Relaxed structures from a DFT study of Zr on Al's site in Y3Al5O12 (Ia-3d)

They can include metastable forms and reference structures, such as a clean host or a free molecule. Learned potentials proposed many of the starting structures, and made any amorphous part.

A periodic cell (Al19O48Y12Zr, charge +1), relaxed in r2SCAN:
80
Lattice="6.0052 6.0052 -6.0052 6.0052 6.0052 6.0052 6.0052 -6.0052 -6.0052" pbc="T T T"
O 11.637 0.682 -10.088
Al 10.489 -0.002 -8.926
O 13.234 2.409 -8.633
O 9.351 1.217 -8.376
Al 12.006 2.992 -7.507
O 8.405 3.39 -7.215
O 7.782 -0.384 -6.618
O 6.689 -4.081 -6.385
O 11.401 1.776 -6.39
O 12.608 4.21 -6.376
Al 8.999 -1.5 -6.012
Y 8.99 1.495 -6.019
Al 9.091 4.48 -6.009
Y 14.923 4.476 -6.034
O 6.63 1.758 -5.642
O 10.216 -0.368 -5.409
O 13.769 6.369 -5.383
O 7.93 5.628 -5.324
O 8.414 -2.624 -4.784
O 14.409 2.633 -4.791
O 9.644 3.342 -4.79
Y 6.033 -2.908 -4.481
Al 6.008 2.92 -4.48
Y 12.003 2.987 -4.509
O 6.375 -0.596 -4.21
O 12.377 0.624 -4.248
O 11.626 5.395 -4.231
O 8.64 1.214 -3.61
O 15.403 4.798 -3.607
O 9.386 7.23 -3.601
O 7.216 3.606 -3.393
O 13.227 8.402 -3.376
O 4.789 2.366 -3.343
Y 10.488 -0.028 -3.095
Al 3.004 -3.003 -3.005
Y 4.506 0.008 -2.992
Al 7.508 0.006 -2.995
Al 3.005 3.003 -3.004
Al 9.01 3.002 -3.005
Al 10.508 6 -3.015
Y 13.506 5.995 -3.02
Y 7.539 6.033 -2.909
O 13.23 3.638 -2.663
O 4.792 -2.398 -2.633
O 10.804 2.398 -2.617
O 8.632 -1.223 -2.41
O 2.616 1.21 -2.399
O 9.381 4.789 -2.399
O 6.39 0.61 -1.778
O 5.645 5.382 -1.759
O 11.642 6.602 -1.799
Y 6.017 3.021 -1.502
Al 12.009 3.086 -1.527
Y 11.984 8.914 -1.531
O 8.374 2.661 -1.22
O 3.609 3.374 -1.215
O 9.604 8.633 -1.226
O 10.088 0.376 -0.684
O 4.248 -0.364 -0.628
O 7.804 6.376 -0.598
O 11.387 4.247 -0.366
Zr 0.003 0 -0.003
Al 6.005 0.001 -0.001
Y 3.096 1.527 0.028
Al 8.927 1.524 0
Y 9.027 4.51 0.007
Al 6.008 6.006 -0.001
Al 12.011 6.006 -0.002
Al 9.02 7.51 0.003
O 5.41 1.799 0.365
O 6.616 4.229 0.383
O 11.331 10.087 0.377
O 10.235 6.391 0.608
O 9.613 2.614 1.206
Al 6.011 3.013 1.502
O 8.668 4.786 2.365
O 4.782 3.599 2.624
Al 7.533 6.007 2.919
Al 3.003 3.002 3
O 6.385 5.323 4.08

A periodic cell (Al19O48Y12Zr, charge -1), relaxed in r2SCAN:
80
Lattice="6.0052 6.0052 -6.0052 6.0052 6.0052 6.0052 6.0052 -6.0052 -6.0052" pbc="T T T"
O 11.439 0.679 -10.042
Al 10.433 -0.045 -8.853
O 13.275 2.443 -8.573
O 9.309 1.195 -8.333
Al 12.015 3.01 -7.509
O 8.439 3.357 -7.237
O 6.684 -4.037 -6.576
O 7.782 -0.398 -6.603
O 11.413 1.776 -6.404
O 12.612 4.222 -6.364
Al 9.016 -1.504 -6
Al 6.007 -0.003 -5.987
Y 8.989 1.481 -6.001
Al 9.162 4.428 -6.05
Y 14.998 4.505 -6.001
O 6.636 1.77 -5.64
O 10.226 -0.358 -5.402
O 13.78 6.371 -5.374
O 7.973 5.432 -5.324
O 14.413 2.642 -4.79
O 9.682 3.304 -4.809
O 8.449 -2.568 -4.74
Y 6.123 -3.037 -4.501
Al 6.005 2.941 -4.481
Y 12.015 2.983 -4.527
O 6.395 -0.58 -4.206
O 12.376 0.63 -4.236
O 11.611 5.408 -4.228
O 8.649 1.214 -3.603
O 15.368 4.772 -3.57
O 9.442 7.269 -3.562
O 7.216 3.571 -3.38
O 13.224 8.408 -3.361
O 4.789 2.375 -3.343
Al 3.021 -3.012 -3.015
Y 4.517 -0.004 -2.985
Al 7.522 0.004 -2.988
Y 10.513 0.002 -3.016
Al 2.993 2.99 -2.983
Al 8.995 3.021 -3.013
Al 10.507 6.01 -2.994
Y 13.491 6.008 -3.023
Y 7.507 6.121 -3.037
Al 9.03 9.03 -2.979
O 13.205 3.677 -2.701
O 4.798 -2.414 -2.633
O 10.779 2.434 -2.649
O 8.654 -1.203 -2.374
O 2.625 1.21 -2.434
O 9.377 4.798 -2.412
O 6.407 0.613 -1.772
O 11.651 6.607 -1.783
O 5.634 5.362 -1.737
Al 11.966 3.157 -1.577
Y 6.002 3.018 -1.487
Y 12.015 8.995 -1.498
O 8.381 2.662 -1.217
O 3.591 3.372 -1.206
O 9.636 8.652 -1.202
O 10.121 0.4 -0.671
O 4.267 -0.37 -0.643
O 7.805 6.394 -0.58
O 11.367 4.268 -0.371
Al 6.002 0.017 0.002
Al 8.946 1.525 0.001
Y 9.025 4.516 -0.004
Al 6.023 6.006 -0.003
Al 9.021 7.522 0.005
Zr 0.117 0.117 0.119
Y 2.968 1.502 0.118
O 5.425 1.799 0.391
O 6.618 4.232 0.402
O 11.338 10.121 0.401
O 10.238 6.406 0.615
O 9.577 2.625 1.211
Al 6.009 3.016 1.518
O 8.668 4.788 2.377
O 4.803 3.63 2.649
Al 7.529 6.005 2.941
O 6.407 5.335 4.117

A periodic cell (Al19O48Y12Zr, atomic moments summing to 0.7 μB), relaxed in r2SCAN:
80
Lattice="6.0052 6.0052 -6.0052 6.0052 6.0052 6.0052 6.0052 -6.0052 -6.0052" pbc="T T T"
O 11.628 0.675 -10.114
Al 10.492 0.003 -8.941
O 13.23 2.39 -8.647
O 9.355 1.221 -8.383
Al 12.012 2.992 -7.52
O 8.425 3.39 -7.218
O 7.786 -0.39 -6.622
O 6.686 -4.101 -6.397
O 11.406 1.776 -6.404
O 12.609 4.208 -6.391
Y 14.991 4.489 -6.091
Al 9.001 -1.508 -6.015
Al 12.005 0 -6.009
Y 8.998 1.497 -6.011
Al 9.085 4.484 -6.009
Al 12.019 5.995 -6.012
O 6.644 1.75 -5.643
O 10.217 -0.379 -5.418
O 13.765 6.372 -5.378
O 7.912 5.619 -5.336
O 8.4 -2.635 -4.798
O 14.425 2.636 -4.8
O 9.644 3.347 -4.791
Y 6.025 -2.948 -4.494
Al 6.039 2.882 -4.454
Y 12.013 2.986 -4.518
O 12.383 0.634 -4.263
O 6.374 -0.598 -4.223
O 11.625 5.395 -4.236
O 8.645 1.212 -3.603
O 15.405 4.798 -3.596
O 9.38 7.219 -3.622
O 7.233 3.59 -3.375
O 13.226 8.416 -3.376
O 4.806 2.349 -3.327
Al 2.999 -2.994 -2.998
Y 10.499 -0.077 -3.037
Y 4.524 0.004 -2.988
Al 7.512 0.003 -3.01
Al 9.024 2.995 -3.001
Y 7.525 6.022 -2.955
Al 10.508 6.003 -3.02
Y 13.511 6.006 -3.025
O 13.234 3.635 -2.666
O 4.797 -2.397 -2.641
O 10.809 2.417 -2.621
O 8.6 -1.246 -2.434
O 2.64 1.224 -2.422
O 9.381 4.793 -2.404
O 6.404 0.605 -1.783
O 5.646 5.38 -1.769
O 11.637 6.598 -1.804
Y 6.015 3.022 -1.491
Al 12.017 3.076 -1.527
Y 11.936 8.982 -1.522
O 9.587 8.594 -1.252
O 8.36 2.684 -1.211
O 3.611 3.37 -1.219
O 10.073 0.488 -0.678
O 4.248 -0.365 -0.632
O 7.799 6.369 -0.606
O 11.39 4.243 -0.369
Y 3.063 1.513 0.01
Al 8.892 1.558 0.023
Y 9.032 4.519 -0.002
Al 12.015 6.009 -0.016
Al 9.012 7.508 -0.004
O 5.411 1.789 0.357
O 6.615 4.23 0.387
O 11.344 10.068 0.481
O 10.238 6.398 0.599
O 9.6 2.636 1.217
Al 6.013 3.003 1.495
O 8.694 4.801 2.343
O 4.764 3.577 2.582
Al 7.567 6.034 2.874
Al 2.995 2.99 2.983
Al 9.02 9.019 2.987
O 6.497 5.335 4.056
Zr 5.957 5.951 5.945

A periodic cell (Al19O48Y12Zr, charge +1), relaxed in r2SCAN:
80
Lattice="6.0052 6.0052 -6.0052 6.0052 6.0052 6.0052 6.0052 -6.0052 -6.0052" pbc="T T T"
O 11.614 0.605 -10.237
Al 10.509 -0.001 -9.01
O 13.19 2.409 -8.66
O 9.402 1.224 -8.405
Al 11.986 3.003 -7.521
O 8.416 3.371 -7.218
O 7.829 -0.352 -6.599
O 6.596 -4.214 -6.378
O 11.391 1.791 -6.378
O 12.637 4.202 -6.414
Al 9.032 -1.491 -6.005
Al 6.053 0.012 -5.956
Al 12 -0.001 -6.002
Y 9.017 1.515 -5.985
Al 8.999 4.512 -6.005
Y 15.022 4.489 -6.03
O 6.631 1.801 -5.602
O 10.236 -0.362 -5.382
O 7.77 5.629 -5.405
O 13.834 6.355 -5.417
O 8.383 -2.599 -4.806
O 14.422 2.632 -4.797
O 9.605 3.427 -4.748
Y 5.996 -2.983 -4.519
Al 5.981 3 -4.494
Y 12.063 2.954 -4.524
O 11.804 5.308 -4.282
O 6.372 -0.609 -4.211
O 12.385 0.606 -4.218
O 9.215 7.276 -3.698
O 8.642 1.206 -3.613
O 15.407 4.779 -3.611
O 4.777 2.376 -3.366
O 7.185 3.594 -3.355
O 13.248 8.404 -3.381
Al 3.013 -2.998 -3.005
Al 8.96 -2.954 -3.018
Y 4.497 -0.002 -3.005
Al 7.507 -0.001 -3.005
Y 10.516 -0.001 -3.005
Al 3.014 2.996 -3.005
Al 8.96 2.952 -2.991
Y 7.388 6.004 -3.005
Zr 10.515 6.004 -3.006
Y 13.62 6.004 -3.005
O 4.777 -2.379 -2.644
O 10.792 2.428 -2.647
O 13.248 3.604 -2.629
O 8.642 -1.208 -2.398
O 2.628 1.212 -2.399
O 9.216 4.733 -2.312
O 6.372 0.606 -1.799
O 5.608 5.397 -1.778
O 11.803 6.699 -1.73
Y 5.996 2.98 -1.49
Al 12.019 3.005 -1.513
Y 12.063 9.054 -1.486
O 9.604 8.582 -1.261
O 8.383 2.597 -1.204
O 3.622 3.371 -1.213
O 4.221 -0.36 -0.577
O 10.236 0.36 -0.628
O 7.77 6.38 -0.605
O 11.414 4.26 -0.425
Al 6.054 -0.015 -0.054
Al 12 -0.001 -0.008
Y 2.951 1.518 -0.05
Al 9.032 1.489 -0.005
Y 8.956 4.485 0.045
Al 8.999 7.496 -0.005
O 5.408 1.743 0.421
O 6.597 4.212 0.368
O 11.391 10.217 0.368
O 10.227 6.363 0.572
O 9.628 2.632 1.209
Al 6.014 2.998 1.508
O 8.633 4.791 2.394
O 4.787 3.575 2.642
Al 7.507 6.004 3
O 6.38 5.397 4.213

A periodic cell (Al19O48Y12Zr, charge -1, atomic moments summing to 1.4 μB), relaxed in r2SCAN:
80
Lattice="6.0052 6.0052 -6.0052 6.0052 6.0052 6.0052 6.0052 -6.0052 -6.0052" pbc="T T T"
O 11.61 0.591 -10.241
Al 10.507 -0.001 -9.01
O 13.192 2.43 -8.64
O 9.41 1.234 -8.415
Al 11.982 3.004 -7.52
O 8.425 3.377 -7.228
O 7.825 -0.371 -6.58
O 6.59 -4.225 -6.385
O 11.389 1.801 -6.374
O 12.652 4.207 -6.445
Al 9.037 -1.489 -6.006
Al 6.051 0.013 -5.954
Al 12.004 0.012 -6.003
Y 8.996 1.507 -6.018
Al 9.011 4.505 -6.007
Y 15.004 4.495 -5.999
O 6.647 1.796 -5.57
O 10.24 -0.358 -5.388
O 7.771 5.604 -5.429
O 13.831 6.373 -5.436
O 8.367 -2.564 -4.801
O 14.43 2.626 -4.787
O 9.602 3.409 -4.755
Y 6.015 -3.013 -4.519
Al 5.976 2.999 -4.495
Y 12.06 3.001 -4.515
O 11.813 5.27 -4.344
O 6.37 -0.607 -4.204
O 12.387 0.604 -4.216
O 9.2 7.343 -3.745
O 8.645 1.197 -3.614
O 15.415 4.77 -3.601
O 4.775 2.383 -3.362
O 7.188 3.573 -3.376
O 13.247 8.428 -3.405
Al 8.961 -2.95 -3.02
Y 4.493 -0.001 -3.006
Al 7.507 -0.001 -3.005
Y 10.522 -0.002 -3.004
Al 8.962 2.948 -2.991
Al 3.01 2.997 -2.992
Y 7.462 6.003 -3.004
Zr 10.505 6.005 -3.005
Y 13.565 6.004 -3.004
O 4.775 -2.385 -2.648
O 10.787 2.405 -2.632
O 13.248 3.581 -2.604
O 8.644 -1.2 -2.396
O 2.629 1.21 -2.402
O 9.202 4.665 -2.266
O 6.37 0.605 -1.805
O 5.605 5.411 -1.773
O 11.813 6.739 -1.666
Y 6.015 3.011 -1.493
Al 12.007 3.002 -1.505
Y 12.06 9.008 -1.493
O 9.601 8.599 -1.256
O 8.367 2.562 -1.209
O 3.624 3.37 -1.203
O 4.225 -0.373 -0.601
O 10.24 0.355 -0.621
O 7.77 6.404 -0.581
O 11.414 4.255 -0.411
Al 6.051 -0.015 -0.056
Y 2.952 1.513 -0.006
Al 9.037 1.487 -0.004
Y 8.959 4.49 0.001
Al 9.011 7.504 -0.003
Al 12.004 11.996 -0.006
O 5.41 1.749 0.406
O 6.59 4.222 0.374
O 11.389 10.207 0.364
O 10.23 6.376 0.596
O 9.629 2.633 1.199
Al 6.002 3.001 1.5
O 8.634 4.793 2.397
O 4.781 3.597 2.627
Al 9.015 3.005 2.987
Al 7.507 6.004 3
O 6.382 5.399 4.212

A periodic cell (Al19O48Y12Zr, charge -3), relaxed in r2SCAN:
80
Lattice="6.0052 6.0052 -6.0052 6.0052 6.0052 6.0052 6.0052 -6.0052 -6.0052" pbc="T T T"
O 11.604 0.594 -10.252
Al 10.511 0.007 -9.014
O 13.214 2.446 -8.623
O 9.423 1.246 -8.421
Al 11.99 3.01 -7.527
O 8.439 3.404 -7.241
O 7.81 -0.38 -6.578
O 12.667 4.221 -6.473
O 6.587 -4.227 -6.402
O 11.402 1.81 -6.388
Al 9.037 -1.473 -6.01
Al 12.007 0.027 -6.008
Y 8.978 1.52 -6.045
Al 9.022 4.515 -6.012
Y 14.994 4.502 -5.975
Al 6.044 0.017 -5.949
O 6.651 1.796 -5.549
O 10.242 -0.346 -5.4
O 7.777 5.602 -5.439
O 13.822 6.396 -5.445
O 8.368 -2.53 -4.797
O 14.443 2.62 -4.778
O 9.606 3.424 -4.759
Y 6.037 -3.033 -4.518
Al 5.986 3.011 -4.492
Y 12.071 3.021 -4.521
O 11.784 5.255 -4.393
O 6.378 -0.595 -4.201
O 12.399 0.602 -4.221
O 9.244 7.392 -3.757
O 8.648 1.208 -3.613
O 15.423 4.776 -3.601
O 4.782 2.402 -3.364
O 7.211 3.577 -3.397
O 13.253 8.447 -3.422
Al 8.972 -2.933 -3.017
Y 4.497 0.009 -3.007
Al 7.515 0.01 -3.009
Y 10.531 0.007 -3.009
Al 3.014 3.009 -2.986
Al 8.976 2.954 -2.996
Y 7.493 6.013 -3.005
Zr 10.517 6.009 -3.03
Y 13.528 6.021 -2.999
O 4.781 -2.385 -2.647
O 10.794 2.396 -2.625
O 13.252 3.58 -2.591
O 8.649 -1.186 -2.404
O 2.633 1.221 -2.412
O 9.262 4.639 -2.253
O 6.381 0.611 -1.811
O 5.596 5.423 -1.769
O 11.756 6.753 -1.629
Y 6.041 3.047 -1.496
Al 12.005 3.011 -1.505
Y 12.074 8.994 -1.492
O 9.6 8.613 -1.251
O 8.369 2.544 -1.22
O 3.619 3.391 -1.204
O 4.234 -0.373 -0.62
O 10.242 0.36 -0.616
O 7.775 6.427 -0.577
O 11.423 4.257 -0.405
Al 6.053 -0.005 -0.067
Y 2.944 1.526 0.012
Al 9.04 1.491 -0.006
Y 8.953 4.495 -0.028
Al 9.022 7.512 -0.003
Al 12.009 11.996 -0.01
O 5.414 1.756 0.408
O 6.587 4.24 0.387
O 11.403 10.216 0.373
O 10.234 6.391 0.612
O 9.622 2.629 1.196
Al 6.001 3.01 1.498
O 8.641 4.8 2.402
O 4.785 3.619 2.614
Al 9.021 3.013 2.977
Al 7.516 6.011 2.998
O 6.394 5.418 4.211

A periodic cell (Al19O48Y12Zr, charge -2, atomic moments summing to 0.8 μB), relaxed in r2SCAN:
80
Lattice="6.0052 6.0052 -6.0052 6.0052 6.0052 6.0052 6.0052 -6.0052 -6.0052" pbc="T T T"
O 11.606 0.586 -10.252
Al 10.51 -0.004 -9.016
O 13.199 2.433 -8.635
O 9.416 1.233 -8.423
Al 11.983 3.002 -7.526
O 8.433 3.377 -7.234
O 7.826 -0.38 -6.581
O 12.654 4.206 -6.454
O 6.589 -4.23 -6.395
O 11.393 1.799 -6.384
Al 9.043 -1.49 -6.01
Al 6.054 0.007 -5.957
Al 12.006 0.013 -6.006
Y 8.998 1.503 -6.024
Al 9.014 4.505 -6.014
Y 15.009 4.494 -6.001
O 6.646 1.79 -5.57
O 10.246 -0.361 -5.395
O 7.769 5.598 -5.442
O 13.832 6.377 -5.446
O 8.372 -2.559 -4.804
O 14.437 2.621 -4.792
O 9.607 3.416 -4.758
Y 6.021 -3.023 -4.523
Al 5.978 2.996 -4.499
Y 12.056 3.007 -4.517
O 11.819 5.277 -4.356
O 6.376 -0.608 -4.208
O 12.395 0.6 -4.222
O 9.2 7.343 -3.744
O 8.644 1.195 -3.619
O 15.42 4.765 -3.603
O 4.776 2.38 -3.369
O 7.195 3.566 -3.391
O 13.253 8.431 -3.414
Al 8.964 -2.953 -3.025
Y 4.496 -0.006 -3.01
Al 7.511 -0.004 -3.01
Y 10.525 -0.003 -3.01
Al 8.966 2.945 -2.998
Al 3.013 2.993 -2.995
Y 7.469 6 -3.01
Zr 10.514 6 -3.016
Y 13.557 6.001 -3.008
O 4.776 -2.389 -2.651
O 10.785 2.4 -2.625
O 13.254 3.571 -2.604
O 8.644 -1.204 -2.401
O 2.632 1.207 -2.41
O 9.203 4.658 -2.277
O 6.377 0.601 -1.811
O 5.6 5.413 -1.774
O 11.817 6.726 -1.665
Y 6.023 3.018 -1.501
Al 12.009 3.003 -1.508
Y 12.06 8.998 -1.499
O 9.605 8.589 -1.265
O 8.373 2.55 -1.219
O 3.622 3.373 -1.209
O 4.233 -0.384 -0.611
O 10.246 0.353 -0.626
O 7.769 6.407 -0.58
O 11.415 4.255 -0.418
Al 6.055 -0.016 -0.062
Y 2.954 1.508 -0.001
Al 9.043 1.483 -0.011
Y 8.96 4.486 -0.013
Al 9.014 7.501 -0.008
Al 12.006 11.989 -0.015
O 5.411 1.744 0.403
O 6.589 4.221 0.374
O 11.392 10.203 0.364
O 10.238 6.382 0.593
O 9.628 2.622 1.195
Al 6.004 2.996 1.495
O 8.638 4.79 2.393
O 4.779 3.597 2.611
Al 9.018 3.005 2.979
Al 7.511 6 2.995
O 6.388 5.399 4.205

A periodic cell (Al19O48Y12Zr, atomic moments summing to 0.7 μB), relaxed in r2SCAN:
80
Lattice="6.0052 6.0052 -6.0052 6.0052 6.0052 6.0052 6.0052 -6.0052 -6.0052" pbc="T T T"
O 11.608 0.597 -10.245
Al 10.511 -0.001 -9.01
O 13.181 2.422 -8.651
O 9.407 1.23 -8.413
Al 11.977 3.007 -7.519
O 8.422 3.369 -7.221
O 7.838 -0.36 -6.587
O 6.592 -4.218 -6.38
O 11.385 1.801 -6.371
O 12.638 4.205 -6.423
Al 9.042 -1.492 -6.002
Al 6.058 0.01 -5.961
Al 12.002 0.009 -5.997
Y 9.012 1.511 -5.992
Al 9.003 4.509 -6.007
Y 15.02 4.491 -6.023
O 6.633 1.797 -5.592
O 10.242 -0.359 -5.381
O 7.764 5.613 -5.424
O 13.844 6.362 -5.428
O 8.381 -2.587 -4.804
O 14.427 2.635 -4.794
O 9.607 3.426 -4.747
Y 6.003 -2.996 -4.521
Al 5.971 2.996 -4.497
Y 12.056 2.986 -4.51
O 11.851 5.31 -4.291
O 6.373 -0.608 -4.21
O 12.386 0.611 -4.212
O 9.167 7.282 -3.706
O 8.641 1.206 -3.613
O 15.412 4.774 -3.603
O 4.772 2.374 -3.362
O 7.177 3.58 -3.366
O 13.253 8.42 -3.395
Al 8.956 -2.962 -3.02
Y 4.494 -0.001 -3.006
Al 7.508 -0.001 -3.005
Y 10.517 -0.002 -3.005
Al 3.012 2.993 -2.997
Al 8.956 2.959 -2.991
Y 7.407 6.003 -3.005
Zr 10.519 6.004 -3.004
Y 13.603 6.004 -3.004
O 4.773 -2.377 -2.648
O 10.784 2.422 -2.634
O 13.254 3.588 -2.614
O 8.641 -1.209 -2.397
O 2.63 1.208 -2.394
O 9.167 4.725 -2.304
O 6.373 0.606 -1.8
O 5.603 5.407 -1.77
O 11.851 6.699 -1.719
Y 6.003 2.995 -1.493
Al 12.014 3.006 -1.508
Y 12.055 9.023 -1.498
O 9.605 8.582 -1.264
O 8.38 2.585 -1.206
O 3.627 3.367 -1.205
O 4.23 -0.371 -0.583
O 10.241 0.356 -0.629
O 7.764 6.396 -0.586
O 11.41 4.261 -0.42
Al 6.059 -0.013 -0.049
Y 2.952 1.507 -0.02
Al 9.042 1.49 -0.008
Y 8.959 4.496 0.015
Al 9.003 7.5 -0.003
O 5.406 1.743 0.414
O 6.592 4.215 0.369
O 11.384 10.208 0.361
O 10.235 6.375 0.578
O 9.631 2.635 1.201
Al 6.008 2.997 1.503
O 8.635 4.795 2.39
O 4.779 3.581 2.629
Al 9.017 3.01 2.992
Al 7.508 6.004 3.001
O 6.381 5.392 4.208
Al 5.997 5.994 5.993

A periodic cell (Al39O96Y24Zr, charge +1), relaxed in r2SCAN:
160
Lattice="0 0 -12.0104 0 12.0104 0 12.0104 0 0" pbc="T T T"
Y 3.101 1.532 -11.978
Al 8.926 1.524 -12.006
Y 9.004 4.516 -12.005
O 5.407 1.797 -11.638
O 6.612 4.223 -11.64
O 0.625 7.762 -11.647
O 11.335 10.093 -11.635
O 7.763 0.363 -11.387
O 4.22 5.639 -11.406
O 10.228 6.387 -11.401
O 1.917 11.634 -11.335
O 9.614 2.618 -10.803
O 2.418 3.386 -10.779
O 8.402 8.639 -10.798
O 3.636 9.354 -10.793
Al 6.011 3.017 -10.503
Y 0.033 3.101 -10.479
Al 0.005 8.926 -10.486
Y 6 8.987 -10.5
O 0.373 5.406 -10.213
O 6.375 6.611 -10.222
O 5.624 11.4 -10.228
O 11.636 0.675 -10.094
O 3.387 1.231 -9.594
O 8.643 4.788 -9.616
O 2.631 7.223 -9.612
O 9.392 10.802 -9.614
O 7.224 2.398 -9.381
O 4.798 3.618 -9.373
O 10.793 8.375 -9.354
O 1.208 9.612 -9.392
Al 4.51 0 -9.004
Al 3.02 3.019 -8.991
Al 9.006 3.003 -9.008
Al 1.508 6.011 -8.994
Y 4.507 6.009 -8.998
Al 7.506 6.001 -9.008
Y 10.5 6.011 -8.987
Al 3.004 9.005 -9.007
Al 9.007 9.007 -9.005
Y 7.495 12.004 -9.004
Y 1.532 0.032 -8.91
Al 10.486 12.005 -8.926
O 1.233 2.417 -8.625
O 10.799 3.609 -8.639
O 4.79 8.403 -8.632
O 7.222 9.615 -8.642
O 9.354 1.217 -8.375
O 2.639 4.797 -8.392
O 8.633 7.22 -8.403
O 3.371 10.798 -8.401
O 5.64 0.604 -7.792
O 6.376 5.4 -7.792
O 0.371 6.611 -7.788
O 11.648 11.386 -7.763
Al 0.001 3.006 -7.501
Y 6.01 3.012 -7.504
Y 0.006 9.003 -7.494
Al 6.01 9.007 -7.505
O 3.619 2.638 -7.213
O 8.404 3.378 -7.221
O 2.396 8.641 -7.222
O 9.613 9.38 -7.224
O 1.798 0.372 -6.604
O 10.223 5.636 -6.611
O 4.22 6.376 -6.61
O 7.788 11.639 -6.611
O 11.401 1.782 -6.387
O 0.605 4.219 -6.372
O 6.611 7.791 -6.376
O 5.4 10.222 -6.375
Al 0.001 0 -6.005
Al 6.006 0 -6.006
Al 3.018 1.507 -6
Y 8.988 1.511 -6.011
Y 3.013 4.506 -6.002
Al 9.009 4.505 -6.001
Al 0.001 6.005 -6.005
Al 6.006 6.005 -6.005
Al 3.003 7.505 -6.009
Y 8.998 7.504 -6.009
Y 3.023 10.498 -6
Al 8.994 10.503 -6.011
O 6.612 1.788 -5.637
O 5.4 4.218 -5.635
O 11.406 7.791 -5.639
O 0.61 10.228 -5.623
O 4.223 0.37 -5.4
O 7.792 5.634 -5.401
O 1.789 6.374 -5.4
O 10.214 11.638 -5.407
O 2.399 2.63 -4.787
O 9.617 3.368 -4.789
O 3.608 8.632 -4.79
O 8.392 9.372 -4.798
Al 6.002 3.002 -4.506
Y 12.006 3.007 -4.516
Al 0 9.004 -4.51
Y 6.002 8.998 -4.507
O 0.364 0.624 -4.248
O 11.64 5.399 -4.223
O 5.635 6.61 -4.219
O 6.372 11.406 -4.219
O 8.64 1.211 -3.609
O 3.379 4.79 -3.608
O 9.373 7.212 -3.619
O 2.657 10.792 -3.636
O 4.789 2.395 -3.369
O 7.221 3.607 -3.379
O 1.212 8.4 -3.371
O 10.779 9.593 -3.386
Al 1.525 0.004 -3.085
Y 10.479 11.978 -3.101
Y 4.517 0.005 -3.007
Al 7.501 -0.001 -3.007
Al 3.004 3.003 -3.006
Al 9.008 3.005 -3.004
Y 1.512 5.999 -3.023
Al 4.506 6.008 -3.003
Y 7.505 6.001 -3.013
Al 10.504 5.999 -3.017
Al 3.006 9.006 -3.003
Al 8.991 8.991 -3.02
O 1.218 3.635 -2.656
O 10.803 2.397 -2.618
O 7.213 8.392 -2.639
O 4.787 9.612 -2.63
O 2.619 1.207 -2.397
O 9.38 4.787 -2.399
O 3.369 7.221 -2.395
O 8.625 10.778 -2.417
O 0.376 11.334 -1.917
O 6.387 0.609 -1.783
O 5.637 5.399 -1.789
O 11.639 6.604 -1.797
Y 6.011 3.023 -1.512
Al 12.006 3.084 -1.525
Y 11.979 8.909 -1.532
Al 6 8.993 -1.508
O 8.375 2.656 -1.218
O 3.61 3.371 -1.213
O 9.594 8.624 -1.232
O 2.398 9.391 -1.208
O 10.094 0.375 -0.676
O 1.783 5.623 -0.61
O 7.792 6.371 -0.605
O 4.248 11.647 -0.624
O 0.676 1.916 -0.376
O 11.387 4.247 -0.364
O 5.4 7.787 -0.371
O 6.605 10.213 -0.373
Zr 0.001 -0.001 0
Al 6.006 0 0
Al 3.007 4.509 0.001
Al 0.001 6.005 0
Al 6.006 6.005 0
Y 3.008 7.494 -0.006
Al 9.004 7.5 -0.001
Al 3.085 10.485 -0.005
Y 8.91 10.478 -0.033
